Crystal record: In4Ga3P6As (R3m)

The starting structure is that of InP (F-43m), with 1/7 of the P replaced by As and 3/7 of the In replaced by Ga in one ordered arrangement.

The geometry is from PBEsol (VASP, 520 eV cutoff) under symmetry constraints. Single-point runs followed with LAK (VASP). Values from the machine-learned potential PET-OMat-S follow a separate relaxation.

Computing times, on virtual CPUs of a shared server
Method | k-points | One run
PBEsol (VASP) | 8×8×8 | 2.8 min on 16 CPUs
LAK (VASP) | 8×8×8 | 23 min on 12 CPUs
PET-OMat-S | n/a | under 1 s on 1 CPU
One run is the wall time to compute the 14-atom cell from scratch, at fixed geometry with those k-points, plus any analysis of its bands, orbitals and charges, which differs between methods.

The formation energy's elemental references include orthorhombic P.

data_In4Ga3P6As
_symmetry_space_group_name_H-M 'R3m'
_symmetry_Int_Tables_number 160
_cell_length_a 4.041
_cell_length_b 4.041
_cell_length_c 69.706
_cell_angle_alpha 90
_cell_angle_beta 90
_cell_angle_gamma 120
loop_
_atom_site_label
_atom_site_fract_x
_atom_site_fract_y
_atom_site_fract_z
P1 0 0 0.9622
P2 0 0 0.5323
P3 0 0 0.8215
P4 0 0 0.111
P5 0 0 0.3948
P6 0 0 0.6787
Ga1 0 0 0.2854
Ga2 0 0 0.8554
Ga3 0 0 0.1447
As1 0 0 0.2504
In1 0 0 0.9987
In2 0 0 0.5688
In3 0 0 0.4312
In4 0 0 0.715

Property | Method and value
Band gap (eV) | PBEsol gives 0.22, LAK gives 1.07
Formation energy (eV/atom) | PBEsol gives −0.241, PET-OMat-S gives −0.266
Volume per atom (Å³) | PBEsol gives 23.47, PET-OMat-S gives 24.47
Bulk modulus (GPa) | PET-OMat-S gives 62
Harmonic-mean electron mass (m_e) | LAK gives 0.144
Harmonic-mean hole mass (m_e) | LAK gives 0.31

The PBEsol gap is so narrow that the bands may be crossed or inverted.

At 0 K, PET-OMat-S finds no imaginary vibration in a supercell of 56 atoms.